Relaxed structures: SnSi2C3

In SnSi2C3, every Sn atom was replaced by Ge or Pb. Each began in the structure of SnSi2C3, and the atoms and the lattice relaxed within its symmetry.

GeSi2C3 (P3m1), relaxed in PBE (GPAW):
{"group": "P3m1", "cell": {"a": 3.156, "c": 15.492}, "sites": [["C", "1a", 0, 0, 0.2096], ["C", "1a", 0, 0, 0.5354], ["C", "1b", "1/3", "2/3", 0.3724], ["C", "1b", "1/3", "2/3", 0.8718], ["C", "1c", "2/3", "1/3", 0.0479], ["C", "1c", "2/3", "1/3", 0.711], ["Ge", "1a", 0, 0, 0.6652], ["Ge", "1b", "1/3", "2/3", 0.0019], ["Si", "1a", 0, 0, 0.3325], ["Si", "1b", "1/3", "2/3", 0.4958], ["Si", "1c", "2/3", "1/3", 0.1697], ["Si", "1c", "2/3", "1/3", 0.8329]]}

PbSi2C3 (P3m1), relaxed in PBE (GPAW):
{"group": "P3m1", "cell": {"a": 3.307, "c": 16.486}, "sites": [["C", "1a", 0, 0, 0.2161], ["C", "1a", 0, 0, 0.5181], ["C", "1b", "1/3", "2/3", 0.368], ["C", "1b", "1/3", "2/3", 0.8656], ["C", "1c", "2/3", "1/3", 0.0675], ["C", "1c", "2/3", "1/3", 0.7199], ["Pb", "1a", 0, 0, 0.6586], ["Pb", "1b", "1/3", "2/3", 0.0064], ["Si", "1a", 0, 0, 0.3311], ["Si", "1b", "1/3", "2/3", 0.4837], ["Si", "1c", "2/3", "1/3", 0.1793], ["Si", "1c", "2/3", "1/3", 0.8319]]}

GeSi2C3 (P3m1), held on the lattice of SnSi2C3, relaxed in PBE (GPAW):
{"group": "P3m1", "cell": {"a": 3.264, "c": 16.125}, "sites": [["C", "1a", 0, 0, 0.2097], ["C", "1a", 0, 0, 0.5352], ["C", "1b", "1/3", "2/3", 0.3724], ["C", "1b", "1/3", "2/3", 0.8716], ["C", "1c", "2/3", "1/3", 0.0481], ["C", "1c", "2/3", "1/3", 0.7111], ["Ge", "1a", 0, 0, 0.6656], ["Ge", "1b", "1/3", "2/3", 0.0025], ["Si", "1a", 0, 0, 0.3322], ["Si", "1b", "1/3", "2/3", 0.4956], ["Si", "1c", "2/3", "1/3", 0.1694], ["Si", "1c", "2/3", "1/3", 0.8326]]}
